Orthorhombic Rh4PdNi from first principles

Rh4PdNi was built from Co4PdNi (Amm2; itself made from Co by substitution) by replacing Co by Rh.

Method
r2SCAN: meta-GGA DFT (VASP), gave the structure
PBEsol: plane-wave DFT (VASP), relaxed for itself
MACE-MPA-0: machine-learned potential, relaxed for itself

Computing times, on virtual CPUs of a shared Intel Xeon server
Method | k-points | One run
r2SCAN (VASP) | 15×10×15 | 12 min on 16 CPUs
PBEsol (VASP) | 15×10×15 | 4.4 min on 16 CPUs
MACE-MPA-0 | n/a | under 1 s on 1 CPU
One run is the wall time to compute the 6-atom cell from scratch, at fixed geometry with those k-points, plus any analysis of its bands, orbitals and charges, which differs between methods.

r2SCAN tends to overstate a metal's moments. The density of states is a broadened average over interpolated bands, and can be 20% or more from the value at the Fermi level itself. The spins were started parallel, and another order may lie lower.

Properties
Property | r2SCAN | PBEsol | MACE-MPA-0
Formation energy (eV/atom) | 0.077 | 0.088 | 0.073
Spin moment per atom (μB) | 0.84 | 0.10 | n/a
Volume per atom (Å³) | 13.76 | 13.27 | 13.87
Bulk modulus (GPa) | n/a | n/a | 223
Density of states at E_F (states/eV per atom) | 1.31 | 1.86 | n/a

It has no band gap in r2SCAN, and the states at the Fermi level are mainly Rh d and Ni d.

Stability
At 0 K, MACE-MPA-0 finds no imaginary vibration in a supercell of 48 atoms. In r2SCAN it is unstable against its elements.

Structure
data_Rh4PdNi
_symmetry_space_group_name_H-M 'Amm2'
_symmetry_Int_Tables_number 38
_cell_length_a 4.327
_cell_length_b 2.71
_cell_length_c 14.08
_cell_angle_alpha 90
_cell_angle_beta 90
_cell_angle_gamma 90
loop_
_atom_site_label
_atom_site_fract_x
_atom_site_fract_y
_atom_site_fract_z
Rh1 0 0 0.4447
Rh2 0.5 0 0.8919
Rh3 0 0 0.7801
Rh4 0.5 0 0.2202
Ni1 0.5 0 0.5547
Pd1 0 0 0.1085